Relaxed structures: Ni3S2

In Ni3S2, every S atom was replaced by O or Se. Each began in the structure of Ni3S2, and the atoms and the lattice relaxed within its symmetry.

Ni3O2 (R-3m), relaxed in PBEsol (VASP):
{"group": "R-3m", "cell": {"a": 5.733, "c": 5.688}, "sites": [["Ni", "9d", 0, 0.5, 0.5], ["O", "6c", 0, 0, 0.276]]}

Ni3Se2 (R32), relaxed in PBEsol (VASP):
{"group": "R32", "cell": {"a": 5.944, "c": 7.126}, "sites": [["Ni", "9e", 0, 0.7528, 0.5], ["Se", "6c", 0, 0, 0.2397]]}

Ni3Se2 (R32), relaxed in PBE (GPAW):
{"group": "R32", "cell": {"a": 6.035, "c": 7.255}, "sites": [["Ni", "9e", 0, 0.7524, 0.5], ["Se", "6c", 0, 0, 0.2417]]}

Ni3Se2 (R32), held on the lattice of Ni3S2, relaxed in PBEsol (VASP):
{"group": "R32", "cell": {"a": 5.638, "c": 7.006}, "sites": [["Ni", "9e", 0, 0.7551, 0.5], ["Se", "6c", 0, 0, 0.2324]]}
